Relaxed structures: Hf4SbAs2P

In Hf4SbAs2P, one Sb atom in 4 was replaced by In, Pb or Bi. All runs used one cell of 32 atoms, in which the atoms and the lattice relaxed.

Hf4SbAs2P (P-6m2), relaxed in mBEEF (VASP):
{"group": "P-6m2", "cell": {"a": 3.758, "c": 12.833}, "sites": [["As", "2i", "2/3", "1/3", 0.2606], ["Hf", "2g", 0, 0, 0.3759], ["Hf", "2h", "1/3", "2/3", 0.1483], ["P", "1d", "1/3", "2/3", 0.5], ["Sb", "1a", 0, 0, 0]]}

Hf4SbAs2P (P-6m2), relaxed in HSE06 (our DFT code):
{"group": "P-6m2", "cell": {"a": 3.793, "c": 12.966}, "sites": [["As", "2i", "2/3", "1/3", 0.2607], ["Hf", "2g", 0, 0, 0.376], ["Hf", "2h", "1/3", "2/3", 0.1479], ["P", "1d", "1/3", "2/3", 0.5], ["Sb", "1a", 0, 0, 0]]}

In substituting for Sb in Hf4SbAs2P (P-6m2), 1 in 4, relaxed in r2SCAN (our DFT code):
{"group": "P-6m2", "cell": {"a": 7.598, "c": 12.993}, "sites": [["As", "2h", "1/3", "2/3", 0.2613], ["As", "6n", 0.3322, 0.1661, 0.2607], ["Hf", "2g", 0, 0, 0.3779], ["Hf", "2i", "2/3", "1/3", 0.1482], ["Hf", "6n", 0.1677, 0.3354, 0.1479], ["Hf", "6n", 0.5005, 0.0009, 0.3774], ["In", "1a", 0, 0, 0], ["P", "1f", "2/3", "1/3", 0.5], ["P", "3k", 0.1667, 0.3335, 0.5], ["Sb", "3j", 0.5006, 0.0012, 0]]}

In substituting for Sb in Hf4SbAs2P (P-6m2), 1 in 4, relaxed in PBEsol (our DFT code):
{"group": "P-6m2", "cell": {"a": 7.491, "c": 13.025}, "sites": [["As", "2h", "1/3", "2/3", 0.2634], ["As", "6n", 0.332, 0.166, 0.2612], ["Hf", "2g", 0, 0, 0.378], ["Hf", "2i", "2/3", "1/3", 0.1489], ["Hf", "6n", 0.169, 0.338, 0.1497], ["Hf", "6n", 0.5009, 0.0017, 0.3776], ["In", "1a", 0, 0, 0], ["P", "1f", "2/3", "1/3", 0.5], ["P", "3k", 0.1667, 0.3334, 0.5], ["Sb", "3j", 0.5003, 0.0007, 0]]}

In substituting for Sb in Hf4SbAs2P (P-6m2), 1 in 4, relaxed in mBEEF (VASP):
{"group": "P-6m2", "cell": {"a": 7.5, "c": 12.914}, "sites": [["As", "2h", "1/3", "2/3", 0.2627], ["As", "6n", 0.332, 0.166, 0.2605], ["Hf", "2g", 0, 0, 0.3774], ["Hf", "2i", "2/3", "1/3", 0.1486], ["Hf", "6n", 0.1691, 0.3382, 0.1494], ["Hf", "6n", 0.5008, 0.0016, 0.377], ["In", "1a", 0, 0, 0], ["P", "1f", "2/3", "1/3", 0.5], ["P", "3k", 0.1666, 0.3332, 0.5], ["Sb", "3j", 0.5004, 0.0008, 0]]}

In substituting for Sb in Hf4SbAs2P (P-6m2), 1 in 4, relaxed in HSE06 (our DFT code):
{"group": "P-6m2", "cell": {"a": 7.565, "c": 13.058}, "sites": [["As", "2h", "1/3", "2/3", 0.262], ["As", "6n", 0.332, 0.166, 0.2607], ["Hf", "2g", 0, 0, 0.3776], ["Hf", "2i", "2/3", "1/3", 0.1484], ["Hf", "6n", 0.1684, 0.3368, 0.1485], ["Hf", "6n", 0.5006, 0.0012, 0.3771], ["In", "1a", 0, 0, 0], ["P", "1f", "2/3", "1/3", 0.5], ["P", "3k", 0.1668, 0.3336, 0.5], ["Sb", "3j", 0.5007, 0.0013, 0]]}

Pb substituting for Sb in Hf4SbAs2P (P-6m2), 1 in 4, relaxed in r2SCAN (our DFT code):
{"group": "P-6m2", "cell": {"a": 7.612, "c": 12.98}, "sites": [["As", "2h", "1/3", "2/3", 0.2628], ["As", "6n", 0.3327, 0.1663, 0.2604], ["Hf", "2g", 0, 0, 0.377], ["Hf", "2i", "2/3", "1/3", 0.148], ["Hf", "6n", 0.1687, 0.3373, 0.1486], ["Hf", "6n", 0.5006, 0.0013, 0.377], ["P", "1f", "2/3", "1/3", 0.5], ["P", "3k", 0.1666, 0.3332, 0.5], ["Pb", "1a", 0, 0, 0], ["Sb", "3j", 0.5002, 0.0005, 0]]}

Pb substituting for Sb in Hf4SbAs2P (P-6m2), 1 in 4, relaxed in PBEsol (our DFT code):
{"group": "P-6m2", "cell": {"a": 7.524, "c": 12.951}, "sites": [["As", "2h", "1/3", "2/3", 0.2637], ["As", "6n", 0.3325, 0.1662, 0.2607], ["Hf", "2g", 0, 0, 0.3771], ["Hf", "2i", "2/3", "1/3", 0.1486], ["Hf", "6n", 0.169, 0.3381, 0.1493], ["Hf", "6n", 0.5009, 0.0017, 0.3771], ["P", "1f", "2/3", "1/3", 0.5], ["P", "3k", 0.1666, 0.3332, 0.5], ["Pb", "1a", 0, 0, 0], ["Sb", "3j", 0.5003, 0.0006, 0]]}

Pb substituting for Sb in Hf4SbAs2P (P-6m2), 1 in 4, relaxed in mBEEF (VASP):
{"group": "P-6m2", "cell": {"a": 7.521, "c": 12.873}, "sites": [["As", "2h", "1/3", "2/3", 0.2633], ["As", "6n", 0.3325, 0.1662, 0.2601], ["Hf", "2g", 0, 0, 0.3765], ["Hf", "2i", "2/3", "1/3", 0.1485], ["Hf", "6n", 0.1692, 0.3383, 0.1492], ["Hf", "6n", 0.5008, 0.0015, 0.3765], ["P", "1f", "2/3", "1/3", 0.5], ["P", "3k", 0.1666, 0.3331, 0.5], ["Pb", "1a", 0, 0, 0], ["Sb", "3j", 0.5003, 0.0005, 0]]}

Pb substituting for Sb in Hf4SbAs2P (P-6m2), 1 in 4, relaxed in HSE06 (our DFT code):
{"group": "P-6m2", "cell": {"a": 7.587, "c": 13.012}, "sites": [["As", "2h", "1/3", "2/3", 0.2627], ["As", "6n", 0.3326, 0.1663, 0.2603], ["Hf", "2g", 0, 0, 0.3766], ["Hf", "2i", "2/3", "1/3", 0.1481], ["Hf", "6n", 0.1686, 0.3372, 0.1484], ["Hf", "6n", 0.5006, 0.0013, 0.3765], ["P", "1f", "2/3", "1/3", 0.5], ["P", "3k", 0.1666, 0.3332, 0.5], ["Pb", "1a", 0, 0, 0], ["Sb", "3j", 0.5004, 0.0007, 0]]}

Bi substituting for Sb in Hf4SbAs2P (P-6m2), 1 in 4, relaxed in r2SCAN (our DFT code):
{"group": "P-6m2", "cell": {"a": 7.616, "c": 12.974}, "sites": [["As", "2h", "1/3", "2/3", 0.2645], ["As", "6n", 0.3329, 0.1665, 0.2605], ["Bi", "1a", 0, 0, 0], ["Hf", "2g", 0, 0, 0.3767], ["Hf", "2i", "2/3", "1/3", 0.1481], ["Hf", "6n", 0.1698, 0.3395, 0.1498], ["Hf", "6n", 0.5008, 0.0017, 0.3768], ["P", "1f", "2/3", "1/3", 0.5], ["P", "3k", 0.1664, 0.3328, 0.5], ["Sb", "3j", 0.0005, 0.5002, 0]]}

Bi substituting for Sb in Hf4SbAs2P (P-6m2), 1 in 4, relaxed in PBEsol (our DFT code):
{"group": "P-6m2", "cell": {"a": 7.53, "c": 12.938}, "sites": [["As", "2h", "1/3", "2/3", 0.2651], ["As", "6n", 0.3329, 0.1664, 0.2607], ["Bi", "1a", 0, 0, 0], ["Hf", "2g", 0, 0, 0.3767], ["Hf", "2i", "2/3", "1/3", 0.1486], ["Hf", "6n", 0.1698, 0.3397, 0.1503], ["Hf", "6n", 0.501, 0.0021, 0.3769], ["P", "1f", "2/3", "1/3", 0.5], ["P", "3k", 0.1664, 0.3329, 0.5], ["Sb", "3j", 0.0005, 0.5002, 0]]}

Bi substituting for Sb in Hf4SbAs2P (P-6m2), 1 in 4, relaxed in mBEEF (VASP):
{"group": "P-6m2", "cell": {"a": 7.523, "c": 12.867}, "sites": [["As", "2h", "1/3", "2/3", 0.2645], ["As", "6n", 0.3329, 0.1665, 0.2603], ["Bi", "1a", 0, 0, 0], ["Hf", "2g", 0, 0, 0.3762], ["Hf", "2i", "2/3", "1/3", 0.1485], ["Hf", "6n", 0.1698, 0.3396, 0.1503], ["Hf", "6n", 0.5009, 0.0018, 0.3763], ["P", "1f", "2/3", "1/3", 0.5], ["P", "3k", 0.1664, 0.3328, 0.5], ["Sb", "3j", 0.0005, 0.5002, 0]]}

Bi substituting for Sb in Hf4SbAs2P (P-6m2), 1 in 4, relaxed in HSE06 (our DFT code):
{"group": "P-6m2", "cell": {"a": 7.593, "c": 12.995}, "sites": [["As", "2h", "1/3", "2/3", 0.2642], ["As", "6n", 0.333, 0.1665, 0.2604], ["Bi", "1a", 0, 0, 0], ["Hf", "2g", 0, 0, 0.3762], ["Hf", "2i", "2/3", "1/3", 0.1481], ["Hf", "6n", 0.1696, 0.3391, 0.1498], ["Hf", "6n", 0.5008, 0.0016, 0.3763], ["P", "1f", "2/3", "1/3", 0.5], ["P", "3k", 0.1664, 0.3329, 0.5], ["Sb", "3j", 0.0005, 0.5002, 0]]}
